Relaxed structures: Sr2AgZn

In Sr2AgZn, every Zn atom was replaced by Al or Ga. Each began in the structure of Sr2AgZn, and the atoms and the lattice relaxed within its symmetry.

Sr2AgZn (Fm-3m), relaxed in PBEsol (our DFT code):
{"group": "Fm-3m", "cell": {"a": 7.667}, "sites": [["Ag", "4a", 0, 0, 0], ["Sr", "8c", 0.25, 0.25, 0.25], ["Zn", "4b", 0, 0, 0.5]]}

Sr2AgZn (Fm-3m), relaxed in LDA (VASP):
{"group": "Fm-3m", "cell": {"a": 7.533}, "sites": [["Ag", "4a", 0, 0, 0], ["Sr", "8c", 0.25, 0.25, 0.25], ["Zn", "4b", 0, 0, 0.5]]}

Sr2AgZn (Fm-3m), relaxed in r2SCAN-L (VASP):
{"group": "Fm-3m", "cell": {"a": 7.806}, "sites": [["Ag", "4a", 0, 0, 0], ["Sr", "8c", 0.25, 0.25, 0.25], ["Zn", "4b", 0, 0, 0.5]]}

Sr2AgZn (Fm-3m), relaxed in revTPSS (VASP):
{"group": "Fm-3m", "cell": {"a": 7.718}, "sites": [["Ag", "4a", 0, 0, 0], ["Sr", "8c", 0.25, 0.25, 0.25], ["Zn", "4b", 0, 0, 0.5]]}

Sr2AgAl (Fm-3m), relaxed in PBEsol (our DFT code):
{"group": "Fm-3m", "cell": {"a": 7.749}, "sites": [["Ag", "4a", 0, 0, 0], ["Al", "4b", 0, 0, 0.5], ["Sr", "8c", 0.25, 0.25, 0.25]]}

Sr2AgAl (Fm-3m), relaxed in LDA (VASP):
{"group": "Fm-3m", "cell": {"a": 7.633}, "sites": [["Ag", "4a", 0, 0, 0], ["Al", "4b", 0, 0, 0.5], ["Sr", "8c", 0.25, 0.25, 0.25]]}

Sr2AgAl (Fm-3m), relaxed in r2SCAN-L (VASP):
{"group": "Fm-3m", "cell": {"a": 7.871}, "sites": [["Ag", "4a", 0, 0, 0], ["Al", "4b", 0, 0, 0.5], ["Sr", "8c", 0.25, 0.25, 0.25]]}

Sr2AgAl (Fm-3m), relaxed in revTPSS (VASP):
{"group": "Fm-3m", "cell": {"a": 7.822}, "sites": [["Ag", "4a", 0, 0, 0], ["Al", "4b", 0, 0, 0.5], ["Sr", "8c", 0.25, 0.25, 0.25]]}

Sr2AgGa (Fm-3m), relaxed in PBEsol (our DFT code):
{"group": "Fm-3m", "cell": {"a": 7.672}, "sites": [["Ag", "4a", 0, 0, 0], ["Ga", "4b", 0, 0, 0.5], ["Sr", "8c", 0.25, 0.25, 0.25]]}

Sr2AgGa (Fm-3m), relaxed in LDA (VASP):
{"group": "Fm-3m", "cell": {"a": 7.546}, "sites": [["Ag", "4a", 0, 0, 0], ["Ga", "4b", 0, 0, 0.5], ["Sr", "8c", 0.25, 0.25, 0.25]]}

Sr2AgGa (Fm-3m), relaxed in r2SCAN-L (VASP):
{"group": "Fm-3m", "cell": {"a": 7.785}, "sites": [["Ag", "4a", 0, 0, 0], ["Ga", "4b", 0, 0, 0.5], ["Sr", "8c", 0.25, 0.25, 0.25]]}

Sr2AgGa (Fm-3m), relaxed in revTPSS (VASP):
{"group": "Fm-3m", "cell": {"a": 7.737}, "sites": [["Ag", "4a", 0, 0, 0], ["Ga", "4b", 0, 0, 0.5], ["Sr", "8c", 0.25, 0.25, 0.25]]}

Sr2AgAl (Fm-3m), held on the lattice of Sr2AgZn, relaxed in r2SCAN (our DFT code):
{"group": "Fm-3m", "cell": {"a": 7.783}, "sites": [["Ag", "4a", 0, 0, 0], ["Al", "4b", 0, 0, 0.5], ["Sr", "8c", 0.25, 0.25, 0.25]]}

Sr2AgAl (Fm-3m), held on the lattice of Sr2AgZn, relaxed in PBEsol (our DFT code):
{"group": "Fm-3m", "cell": {"a": 7.667}, "sites": [["Ag", "4a", 0, 0, 0], ["Al", "4b", 0, 0, 0.5], ["Sr", "8c", 0.25, 0.25, 0.25]]}

Sr2AgAl (Fm-3m), held on the lattice of Sr2AgZn, relaxed in LDA (VASP):
{"group": "Fm-3m", "cell": {"a": 7.533}, "sites": [["Ag", "4a", 0, 0, 0], ["Al", "4b", 0, 0, 0.5], ["Sr", "8c", 0.25, 0.25, 0.25]]}

Sr2AgAl (Fm-3m), held on the lattice of Sr2AgZn, relaxed in r2SCAN-L (VASP):
{"group": "Fm-3m", "cell": {"a": 7.806}, "sites": [["Ag", "4a", 0, 0, 0], ["Al", "4b", 0, 0, 0.5], ["Sr", "8c", 0.25, 0.25, 0.25]]}

Sr2AgAl (Fm-3m), held on the lattice of Sr2AgZn, relaxed in revTPSS (VASP):
{"group": "Fm-3m", "cell": {"a": 7.718}, "sites": [["Ag", "4a", 0, 0, 0], ["Al", "4b", 0, 0, 0.5], ["Sr", "8c", 0.25, 0.25, 0.25]]}
